Relaxed structures: Hf2GeSi3

Films of Hf2GeSi3 with (100) faces were cut to different thicknesses. Each has the bulk's composition, and bare surfaces. Indices refer to the conventional cell of the ordered crystal (C2). The in-plane lattice was held at the bulk's, and all atoms relaxed.

Hf2GeSi3 (C2), relaxed in PBEsol (GPAW):
{"group": "C2", "cell": {"a": 5.058, "b": 8.61, "c": 5.125, "beta": 119.55}, "sites": [["Ge", "2a", 0, 0.8409, 0], ["Hf", "2a", 0, 0.5001, 0], ["Hf", "2b", 0, 0.2487, 0.5], ["Si", "2a", 0, 0.1574, 0], ["Si", "2b", 0, 0.5939, 0.5], ["Si", "2b", 0, 0.909, 0.5]]}

Hf2GeSi3 (C2), relaxed in PBE (CP2K):
{"group": "C2", "cell": {"a": 5.11, "b": 8.722, "c": 5.158, "beta": 119.67}, "sites": [["Ge", "2a", 0, 0.1579, 0], ["Hf", "2a", 0, 0.4998, 0], ["Hf", "2b", 0, 0.2525, 0.5], ["Si", "2a", 0, 0.8432, 0], ["Si", "2b", 0, 0.592, 0.5], ["Si", "2b", 0, 0.9046, 0.5]]}

The (100) surface of Hf2GeSi3 (C2), 4.4 Å film, relaxed in PBEsol (GPAW):
12
Lattice="5.1267 0 0 0 8.6097 0 0 0 15.201" pbc="T T F"
Ge 4.02 2.825 6.396
Si 0.958 4.478 6.359
Si 1.247 8.107 6.44
Si 2.7 6.163 6.473
Hf 3.853 0.099 6.608
Hf 1.499 2.005 7.212
Hf 5.026 6.31 7.989
Hf 2.672 4.404 8.593
Si 3.825 1.858 8.728
Si 0.44 0.173 8.842
Si 0.151 3.802 8.761
Ge 2.505 7.13 8.805

The (100) surface of Hf2GeSi3 (C2), 4.4 Å film, relaxed in PBE (CP2K):
12
Lattice="5.1582 0 0 0 8.7223 0 0 0 15.201" pbc="T T F"
Ge 4.041 2.767 6.169
Si 1.218 8.226 6.377
Si 0.876 4.594 6.471
Hf 3.87 0.052 6.607
Si 2.676 6.288 6.626
Hf 1.51 2.059 7.105
Hf 5.055 6.42 8.096
Si 3.889 1.927 8.575
Hf 2.695 4.413 8.594
Si 0.531 0.233 8.73
Si 0.188 3.865 8.824
Ge 2.524 7.128 9.032

The (100) surface of Hf2GeSi3 (C2), 6.6 Å film, relaxed in PBEsol (GPAW):
18
Lattice="5.1267 0 0 0 8.6097 0 0 0 17.4021" pbc="T T F"
Ge 3.89 2.895 6.414
Hf 3.905 0.039 6.543
Hf 1.337 2.096 6.542
Si 1.32 7.937 6.508
Si 3.443 5.896 6.635
Si 0.869 4.836 6.681
Si 0.078 0.805 8.701
Si 2.641 1.367 8.701
Si 0.078 3.401 8.701
Hf 2.641 4.249 8.701
Hf 0.078 6.495 8.701
Ge 2.641 7.318 8.701
Si 4.413 4.836 10.721
Si 1.839 5.896 10.767
Hf 1.377 0.039 10.859
Hf 3.945 2.096 10.86
Si 3.962 7.937 10.894
Ge 1.392 2.895 10.988

The (100) surface of Hf2GeSi3 (C2), 6.6 Å film, relaxed in PBE (CP2K):
18
Lattice="5.1582 0 0 0 8.7223 0 0 0 17.4021" pbc="T T F"
Ge 3.906 2.895 6.323
Si 1.327 8.102 6.448
Hf 3.936 0.023 6.532
Hf 1.344 2.128 6.531
Si 3.454 5.992 6.637
Si 0.802 4.855 6.71
Si 0.078 0.817 8.701
Si 2.657 1.403 8.701
Si 0.078 3.392 8.701
Hf 2.657 4.311 8.701
Hf 0.078 6.587 8.701
Ge 2.657 7.458 8.701
Si 4.513 4.855 10.692
Si 1.861 5.992 10.765
Hf 1.378 0.023 10.87
Hf 3.97 2.128 10.871
Si 3.987 8.102 10.954
Ge 1.409 2.895 11.079

The (100) surface of Hf2GeSi3 (C2), 8.8 Å film, relaxed in PBEsol (GPAW):
24
Lattice="5.1267 0 0 0 8.6097 0 0 0 19.6031" pbc="T T F"
Ge 3.912 2.781 6.457
Si 0.897 4.771 6.532
Si 1.308 8.008 6.543
Hf 3.904 0.026 6.605
Hf 1.365 2.084 6.612
Si 3.089 6.077 6.614
Hf 0.038 6.409 8.536
Si 0.051 3.465 8.638
Hf 2.642 4.283 8.614
Si 0.166 0.799 8.751
Si 2.768 1.351 8.768
Ge 2.609 7.299 8.814
Ge 1.43 2.994 10.789
Si 1.271 5.656 10.835
Si 3.873 5.104 10.852
Si 3.988 7.77 10.965
Hf 1.398 8.588 10.989
Hf 4.001 2.104 11.067
Si 0.95 1.773 12.989
Hf 0.136 4.33 12.998
Hf 2.674 6.389 12.991
Si 3.142 0.466 13.071
Si 2.731 3.703 13.06
Ge 0.127 7.086 13.146

The (100) surface of Hf2GeSi3 (C2), 8.8 Å film, relaxed in PBE (CP2K):
24
Lattice="5.1582 0 0 0 8.7223 0 0 0 19.6031" pbc="T T F"
Ge 3.943 2.784 6.357
Si 0.941 4.825 6.492
Si 1.314 8.138 6.485
Hf 3.935 0.006 6.586
Hf 1.386 2.111 6.595
Si 3.049 6.182 6.6
Hf 0.056 6.476 8.501
Si 0.054 3.512 8.58
Hf 2.677 4.336 8.612
Si 0.177 0.817 8.736
Si 2.808 1.376 8.757
Ge 2.648 7.408 8.832
Ge 1.416 3.047 10.771
Si 1.256 5.737 10.846
Si 3.887 5.178 10.867
Si 4.01 7.873 11.023
Hf 1.387 8.697 10.992
Hf 4.007 2.115 11.102
Si 1.015 1.821 13.003
Hf 0.129 4.368 13.017
Hf 2.678 6.473 13.008
Si 3.123 0.464 13.111
Si 2.75 3.777 13.118
Ge 0.12 7.145 13.246
